Relaxed structures: CdTe

Films of CdTe with (110) faces were cut to different thicknesses. Each has the bulk's composition, and bare surfaces. The in-plane lattice was held at the bulk's, and all atoms relaxed.

The (110) surface of CdTe (F-43m), 7.0 Å film, relaxed in PBE (VASP):
6
Lattice="6.6195 0 0 0 4.6807 0 0 0 17.6807" pbc="T T F"
Te 4.962 0 6.315
Cd 3.574 2.34 6.996
Cd 6.32 0 8.84
Te 1.431 2.34 8.84
Cd 3.574 2.34 10.685
Te 4.962 0 11.366
